Computed properties of La3Sn2N3O4 (Immm)

The starting structure is that of La3Ti2N3O4 (Immm), with Ti replaced by Sn.

Quantum ESPRESSO relaxed the cell in PBE, with GBRV 1.5 ultrasoft PBE pseudopotentials, cutoffs of 60 Ry for the orbitals and 480 Ry for the density, and Gaussian smearing of 0.02 eV. That geometry also served for the hybrid HSE03 (VASP). A copy was also relaxed with the machine-learned potential MACE-MPA-0.

Computing times, on virtual CPUs of a shared server
Method | k-points | One run
PBE (Quantum ESPRESSO) | 6×6×6 | 7.5 min on 8 CPUs
HSE03 (VASP) | 3×3×3 | not given
MACE-MPA-0 | n/a | under 1 s on 1 CPU
One run is the wall time to compute the 12-atom cell from scratch, at fixed geometry with those k-points, plus any analysis of its bands, orbitals and charges, which differs between methods.

A machine-learned potential finds that this structure, once disturbed, distorts and gains at least 81 meV per atom. The HSE03 k-mesh misses a band edge, which was reached by a step of 0.23 eV along the PBE bands.

The crystal is orthorhombic (Immm). Its primitive cell in extended XYZ format, in Å:
12
Lattice="-4.0819 0 0 0 4.1427 0 2.0409 -2.0713 -10.5851" pbc="T T T"
N 0 0 0
N 0 2.071 -2.24
N -2.041 0 -8.345
O 0 2.071 -8.245
O 0 0 -4.382
O -2.041 2.071 -6.204
O -2.041 0 -2.34
Sn 0 0 -2.079
Sn -2.041 2.071 -8.506
La -2.041 2.071 0
La 0 0 -6.701
La -2.041 2.071 -3.884

Method | Band gap (eV) | Formation energy (eV/atom) | Volume per atom (Å³) | Bulk modulus (GPa)
PBE | 1.12 | −1.633 | 14.92 | n/a
HSE03 | 1.95 | n/a | n/a | n/a
MACE-MPA-0 | n/a | −1.778 | 14.78 | 150

In PBE the gap is indirect; the valence edge is mainly N p. mBJ in the program VASP has no result, as it failed a test of convergence.

At 0 K, MACE-MPA-0 finds it unstable, with imaginary vibration at the zone centre (down to 174i cm⁻¹).